Relaxed structures: InCu3O2

In InCu3O2, every Cu atom was replaced by Li or Ag. Each began in the structure of InCu3O2, and the atoms and the lattice relaxed within its symmetry.

InCu3O2 (Cmce), relaxed in LDA (CP2K):
{"group": "Cmce", "cell": {"a": 5.768, "b": 7.396, "c": 8.479}, "sites": [["Cu", "4b", 0, 0, 0.5], ["Cu", "8e", 0.25, 0.1828, 0.25], ["In", "4a", 0, 0, 0], ["O", "8f", 0, 0.2036, 0.3802]]}

InLi3O2 (Cmce), unstable to distortion according to a learned potential, relaxed in LDA (SIESTA):
{"group": "Cmce", "cell": {"a": 7.417, "b": 6.417, "c": 6.387}, "sites": [["In", "4a", 0, 0, 0], ["Li", "4b", 0, 0, 0.5], ["Li", "8e", 0.25, 0.2426, 0.25], ["O", "8f", 0, 0.2256, 0.2739]]}

InAg3O2 (Cmce), unstable to distortion according to a learned potential, relaxed in LDA (CP2K):
{"group": "Cmce", "cell": {"a": 6.132, "b": 7.937, "c": 8.71}, "sites": [["Ag", "4b", 0, 0, 0.5], ["Ag", "8e", 0.25, 0.2109, 0.25], ["In", "4a", 0, 0, 0], ["O", "8f", 0, 0.2364, 0.4073]]}
